Relaxed structures: GeSiS4

Biaxial strain was applied to GeSiS4 in the (001) plane. Positive strain is tensile. The atoms and the rest of the lattice relaxed, so that the only stress is the imposed one.

GeSiS4 (I-4), -1% biaxial strain in the (001) plane, relaxed in PBEsol (VASP):
{"group": "I-4", "cell": {"a": 5.488, "c": 8.893}, "sites": [["Ge", "2a", 0, 0, 0], ["S", "8g", 0.2343, 0.7406, 0.129], ["Si", "2c", 0, 0.5, 0.25]]}

GeSiS4 (I-4), +1% biaxial strain in the (001) plane, relaxed in PBEsol (VASP):
{"group": "I-4", "cell": {"a": 5.598, "c": 8.699}, "sites": [["Ge", "2a", 0, 0, 0], ["S", "8g", 0.2283, 0.7407, 0.129], ["Si", "2c", 0, 0.5, 0.25]]}

GeSiS4 (I-4), +2% biaxial strain in the (001) plane, relaxed in PBEsol (VASP):
{"group": "I-4", "cell": {"a": 5.654, "c": 8.605}, "sites": [["Ge", "2a", 0, 0, 0], ["S", "8g", 0.2253, 0.7407, 0.1289], ["Si", "2c", 0, 0.5, 0.25]]}

GeSiS4 (I-4), +2% biaxial strain in the (001) plane, other dimensions held, relaxed in PBEsol (VASP):
{"group": "I-4", "cell": {"a": 5.654, "c": 8.795}, "sites": [["Ge", "2a", 0, 0, 0], ["S", "8g", 0.223, 0.741, 0.1291], ["Si", "2c", 0, 0.5, 0.25]]}
